Relaxed structures: Sc6Te2Se

Films of Sc6Te2Se with (010) faces were cut to different thicknesses. Each has the bulk's composition, and bare surfaces. Indices refer to the conventional cell of the ordered crystal (C2/m). The in-plane lattice was held at the bulk's, and all atoms relaxed.

The (010) surface of Sc6Te2Se (C2/m), 3.8 Å film, relaxed in r2SCAN:
18
Lattice="9.2461 -0.0182 0 -0.6354 11.5056 0 0 0 14.911" pbc="T T F"
Se -0.318 5.753 5.941
Sc 4.877 1.603 6.399
Sc 3.734 9.884 6.399
Sc 8.886 1.434 6.745
Te 2.2 2.848 6.667
Te 6.41 8.639 6.667
Sc -0.276 10.054 6.745
Sc 6.359 5.451 6.833
Sc 2.252 6.036 6.833
Sc 2.569 0.283 8.078
Sc 6.041 11.204 8.078
Te 6.728 2.887 8.244
Sc 0.042 4.301 8.166
Sc 8.569 7.187 8.166
Te 1.883 8.601 8.244
Sc 4.051 4.131 8.511
Sc 4.559 7.356 8.511
Se 0 0 8.97

The (010) surface of Sc6Te2Se (C2/m), 3.8 Å film, relaxed in PBEsol:
18
Lattice="9.1559 -0.0004 0 -0.6075 11.2928 0 0 0 14.911" pbc="T T F"
Se -0.304 5.646 6.026
Sc 4.907 1.652 6.417
Sc 3.642 9.641 6.417
Te 2.192 2.822 6.502
Te 6.356 8.47 6.502
Sc 8.719 1.48 6.725
Sc -0.17 9.813 6.725
Sc 6.308 5.289 6.86
Sc 2.24 6.004 6.86
Sc 2.544 0.357 8.051
Sc 6.005 10.935 8.051
Sc 0.133 4.166 8.186
Sc 8.415 7.126 8.186
Te 6.66 2.824 8.409
Te 1.888 8.469 8.409
Sc 3.945 3.994 8.494
Sc 4.603 7.298 8.494
Se 0 0 8.885

The (010) surface of Sc6Te2Se (C2/m), 5.7 Å film, relaxed in r2SCAN:
27
Lattice="9.2461 -0.0182 0 -0.6354 11.5056 0 0 0 16.8219" pbc="T T F"
Te 2.105 2.845 6.306
Se -0.318 5.753 6.289
Te 6.505 8.642 6.306
Sc 4.967 1.653 6.724
Sc 8.435 1.707 6.696
Sc 6.319 5.479 6.7
Sc 2.292 6.009 6.7
Sc 0.176 9.781 6.696
Sc 3.644 9.835 6.724
Se 0 0 8.411
Sc 2.568 0.758 8.411
Te 6.709 3.248 8.411
Sc 3.86 4.076 8.411
Sc 0.35 4.151 8.411
Sc 8.261 7.336 8.411
Sc 4.75 7.412 8.411
Te 1.902 8.239 8.411
Sc 6.043 10.729 8.411
Sc 4.967 1.653 10.098
Sc 8.435 1.707 10.126
Sc 6.319 5.479 10.121
Sc 2.292 6.009 10.121
Sc 0.176 9.781 10.126
Sc 3.644 9.835 10.098
Te 2.105 2.845 10.515
Se -0.318 5.753 10.532
Te 6.505 8.642 10.515

The (010) surface of Sc6Te2Se (C2/m), 5.7 Å film, relaxed in PBEsol:
27
Lattice="9.1559 -0.0004 0 -0.6075 11.2928 0 0 0 16.8219" pbc="T T F"
Te 2.106 2.831 6.346
Se -0.304 5.646 6.289
Te 6.443 8.461 6.346
Sc 8.47 1.618 6.596
Sc 0.079 9.674 6.596
Sc 4.865 1.605 6.721
Sc 6.29 5.323 6.745
Sc 2.258 5.97 6.745
Sc 3.684 9.687 6.721
Se 0 0 8.411
Sc 2.5 0.741 8.411
Te 6.72 3.047 8.411
Sc 3.875 4.033 8.411
Sc 0.338 4.083 8.411
Sc 8.21 7.209 8.411
Sc 4.673 7.26 8.411
Te 1.828 8.245 8.411
Sc 6.048 10.551 8.411
Sc 4.865 1.605 10.101
Sc 6.29 5.323 10.077
Sc 2.258 5.97 10.077
Sc 3.684 9.687 10.101
Sc 8.47 1.618 10.226
Sc 0.079 9.674 10.226
Te 2.106 2.831 10.476
Se -0.304 5.646 10.533
Te 6.443 8.461 10.476

The (010) surface of Sc6Te2Se (C2/m), 7.6 Å film, relaxed in r2SCAN:
36
Lattice="9.2461 -0.0182 0 -0.6354 11.5056 0 0 0 18.7329" pbc="T T F"
Se -0.318 5.753 6.255
Te 2.23 2.936 6.383
Te 6.381 8.551 6.383
Sc 8.896 1.5 6.463
Sc -0.285 9.987 6.463
Sc 4.786 1.569 6.683
Sc 3.825 9.919 6.683
Sc 6.307 5.437 6.821
Sc 2.304 6.05 6.821
Te 6.859 2.896 8.231
Te 1.752 8.591 8.231
Sc 0.31 4.098 8.316
Sc 8.301 7.389 8.316
Se 0 0 8.5
Sc 2.528 0.667 8.495
Sc 6.083 10.82 8.495
Sc 3.942 4.167 8.598
Sc 4.669 7.32 8.598
Sc 4.986 1.567 10.135
Sc 3.624 9.92 10.135
Sc 6.4 5.067 10.238
Se -0.318 5.753 10.233
Sc 2.21 6.42 10.238
Sc 8.619 1.636 10.417
Sc -0.008 9.851 10.417
Te 2.069 2.839 10.501
Te 6.541 8.649 10.501
Sc 2.621 0.297 11.912
Sc 5.989 11.19 11.912
Sc 4.143 4.166 12.05
Sc 4.468 7.321 12.05
Te 6.699 2.798 12.349
Sc 0.033 4.234 12.27
Sc 8.578 7.253 12.27
Te 1.912 8.689 12.349
Se 0 0 12.478

The (010) surface of Sc6Te2Se (C2/m), 7.6 Å film, relaxed in PBEsol:
36
Lattice="9.1559 -0.0004 0 -0.6075 11.2928 0 0 0 18.7329" pbc="T T F"
Se -0.304 5.646 6.281
Te 2.204 2.881 6.415
Te 6.345 8.411 6.415
Sc 8.711 1.554 6.492
Sc -0.162 9.738 6.492
Sc 4.796 1.586 6.655
Sc 3.753 9.706 6.655
Sc 6.27 5.312 6.815
Sc 2.279 5.98 6.815
Te 6.774 2.862 8.318
Te 1.774 8.43 8.318
Sc 2.523 0.633 8.445
Sc 0.323 4.037 8.352
Sc 8.225 7.255 8.352
Sc 6.026 10.659 8.445
Se 0 0 8.456
Sc 3.927 4.097 8.579
Sc 4.621 7.195 8.579
Sc 4.925 1.549 10.154
Sc 3.623 9.744 10.154
Sc 6.33 5.013 10.288
Se -0.304 5.646 10.277
Sc 2.219 6.28 10.288
Sc 8.529 1.609 10.381
Te 2.078 2.784 10.415
Te 6.471 8.508 10.415
Sc 0.019 9.683 10.381
Sc 2.582 0.334 11.918
Sc 5.966 10.959 11.918
Sc 4.056 4.06 12.078
Sc 4.492 7.233 12.078
Sc 0.141 4.092 12.241
Sc 8.407 7.2 12.241
Te 6.648 2.765 12.318
Te 1.9 8.527 12.318
Se 0 0 12.452
